Relaxed structures: Pb4SnTe5

Films of Pb4SnTe5 with (100) faces were cut to different thicknesses. Each has the bulk's composition, and bare surfaces. Indices refer to the conventional cell of the ordered crystal (I4/mmm). On the cubic axes of the simpler crystal in which Sn and Pb aren't told apart, (100) is of the type {110}. The in-plane lattice was held at the bulk's, and all atoms relaxed.

Pb4SnTe5 (I4/mmm), relaxed in r2SCAN:
{"group": "I4/mmm", "cell": {"a": 4.599, "c": 32.523}, "sites": [["Pb", "4e", 0, 0, 0.1995], ["Pb", "4e", 0, 0, 0.4004], ["Sn", "2a", 0, 0, 0], ["Te", "2b", 0, 0, 0.5], ["Te", "4e", 0, 0, 0.0983], ["Te", "4e", 0, 0, 0.2997]]}

The (100) surface of Pb4SnTe5 (I4/mmm), 4.5 Å film, relaxed in r2SCAN:
20
Lattice="32.5257 0 0 0 4.5993 0 0 0 15.2676" pbc="T T F"
Te 6.532 2.3 6.395
Te 25.993 2.3 6.395
Te 0 2.3 6.551
Te 13.043 2.3 6.6
Te 19.483 2.3 6.6
Pb 3.272 2.3 6.698
Pb 29.254 2.3 6.698
Sn 16.263 2.3 6.82
Pb 9.785 2.3 6.892
Pb 22.741 2.3 6.892
Sn 0 0 8.448
Pb 6.478 0 8.376
Pb 26.048 0 8.376
Pb 12.991 0 8.57
Pb 19.535 0 8.57
Te 3.22 0 8.668
Te 16.263 0 8.717
Te 29.306 0 8.668
Te 9.73 0 8.873
Te 22.795 0 8.873

The (100) surface of Pb4SnTe5 (I4/mmm), 4.5 Å film, relaxed in PBEsol:
20
Lattice="32.0767 0 0 0 4.5352 0 0 0 15.2676" pbc="T T F"
Te 6.444 2.268 6.348
Te 25.633 2.268 6.348
Te 0 2.268 6.464
Te 12.865 2.268 6.511
Te 19.212 2.268 6.511
Pb 3.229 2.268 6.781
Pb 28.848 2.268 6.781
Pb 9.646 2.268 6.935
Sn 16.038 2.268 6.897
Pb 22.431 2.268 6.935
Pb 6.393 0 8.333
Pb 25.684 0 8.333
Sn 0 0 8.371
Pb 12.81 0 8.487
Pb 19.267 0 8.487
Te 3.173 0 8.756
Te 16.038 0 8.803
Te 28.903 0 8.756
Te 9.595 0 8.92
Te 22.482 0 8.92

The (100) surface of Pb4SnTe5 (I4/mmm), 6.8 Å film, relaxed in r2SCAN:
30
Lattice="32.5257 0 0 0 4.5993 0 0 0 17.5351" pbc="T T F"
Te 6.504 2.3 6.51
Te 13.087 2.3 6.507
Te 19.439 2.3 6.507
Te 26.021 2.3 6.51
Pb 3.481 2.3 6.613
Pb 10.005 2.3 6.645
Pb 22.521 2.3 6.645
Pb 29.045 2.3 6.613
Te 0 2.3 6.687
Sn 16.263 2.3 6.727
Sn 0 0 8.768
Te 3.225 0 8.768
Pb 6.469 0 8.768
Te 9.784 0 8.768
Pb 13.022 0 8.768
Te 16.263 0 8.768
Pb 19.504 0 8.768
Te 22.742 0 8.768
Pb 26.056 0 8.768
Te 29.3 0 8.768
Te 0 2.3 10.848
Sn 16.263 2.3 10.808
Pb 3.481 2.3 10.922
Pb 10.005 2.3 10.89
Pb 22.521 2.3 10.89
Pb 29.045 2.3 10.922
Te 6.504 2.3 11.025
Te 13.087 2.3 11.028
Te 19.439 2.3 11.028
Te 26.021 2.3 11.025

The (100) surface of Pb4SnTe5 (I4/mmm), 6.8 Å film, relaxed in PBEsol:
30
Lattice="32.0767 0 0 0 4.5352 0 0 0 17.5351" pbc="T T F"
Te 6.409 2.268 6.543
Te 12.898 2.268 6.535
Te 19.178 2.268 6.535
Te 25.668 2.268 6.543
Pb 3.386 2.268 6.627
Pb 9.832 2.268 6.642
Pb 22.244 2.268 6.642
Pb 28.69 2.268 6.627
Te 0 2.268 6.707
Sn 16.038 2.268 6.727
Sn 0 0 8.768
Te 3.163 0 8.768
Pb 6.378 0 8.768
Te 9.628 0 8.768
Pb 12.834 0 8.768
Te 16.038 0 8.768
Pb 19.243 0 8.768
Te 22.449 0 8.768
Pb 25.698 0 8.768
Te 28.913 0 8.768
Te 0 2.268 10.828
Sn 16.038 2.268 10.808
Pb 3.386 2.268 10.908
Pb 9.832 2.268 10.893
Pb 22.244 2.268 10.893
Pb 28.69 2.268 10.908
Te 6.409 2.268 10.992
Te 12.898 2.268 11.001
Te 19.178 2.268 11.001
Te 25.668 2.268 10.992

The (100) surface of Pb4SnTe5 (I4/mmm), 9.1 Å film, relaxed in r2SCAN:
40
Lattice="32.5257 0 0 0 4.5993 0 0 0 19.8027" pbc="T T F"
Te 6.525 2.3 6.284
Te 26.001 2.3 6.284
Te 0 2.3 6.423
Te 13.053 2.3 6.383
Te 19.473 2.3 6.383
Pb 3.288 2.3 6.637
Pb 29.237 2.3 6.637
Pb 9.809 2.3 6.724
Pb 22.717 2.3 6.724
Sn 16.263 2.3 6.775
Sn 0 0 8.345
Pb 6.496 0 8.311
Pb 26.03 0 8.311
Pb 13.012 0 8.404
Pb 19.514 0 8.404
Te 3.219 0 8.636
Te 29.307 0 8.636
Te 9.749 0 8.73
Te 16.263 0 8.706
Te 22.776 0 8.73
Te 0 2.3 11.097
Te 6.514 2.3 11.073
Te 26.012 2.3 11.073
Te 13.044 2.3 11.167
Te 19.482 2.3 11.167
Pb 3.251 2.3 11.399
Pb 29.275 2.3 11.399
Pb 9.767 2.3 11.492
Sn 16.263 2.3 11.458
Pb 22.759 2.3 11.492
Sn 0 0 13.028
Pb 6.454 0 13.079
Pb 26.071 0 13.079
Pb 12.975 0 13.166
Pb 19.551 0 13.166
Te 3.21 0 13.42
Te 16.263 0 13.38
Te 29.316 0 13.42
Te 9.738 0 13.519
Te 22.788 0 13.519

The (100) surface of Pb4SnTe5 (I4/mmm), 9.1 Å film, relaxed in r2SCAN+rVV10:
40
Lattice="32.3022 0 0 0 4.5682 0 0 0 19.8027" pbc="T T F"
Te 6.484 2.284 6.3
Te 25.818 2.284 6.3
Te 0 2.284 6.44
Te 12.966 2.284 6.41
Te 19.336 2.284 6.41
Pb 3.267 2.284 6.671
Pb 29.035 2.284 6.671
Pb 9.741 2.284 6.767
Sn 16.151 2.284 6.831
Pb 22.561 2.284 6.767
Pb 6.45 0 8.335
Pb 25.852 0 8.335
Sn 0 0 8.371
Pb 12.92 0 8.439
Pb 19.382 0 8.439
Te 3.196 0 8.679
Te 29.106 0 8.679
Te 9.679 0 8.783
Te 16.151 0 8.775
Te 22.623 0 8.783
Te 0 2.284 11.027
Te 6.472 2.284 11.02
Te 25.83 2.284 11.02
Te 12.955 2.284 11.124
Te 19.348 2.284 11.124
Pb 3.231 2.284 11.363
Sn 16.151 2.284 11.431
Pb 29.072 2.284 11.363
Pb 9.701 2.284 11.468
Pb 22.601 2.284 11.468
Sn 0 0 12.972
Pb 6.41 0 13.036
Pb 25.892 0 13.036
Pb 12.884 0 13.132
Pb 19.418 0 13.132
Te 3.185 0 13.392
Te 16.151 0 13.363
Te 29.117 0 13.392
Te 9.667 0 13.502
Te 22.635 0 13.502
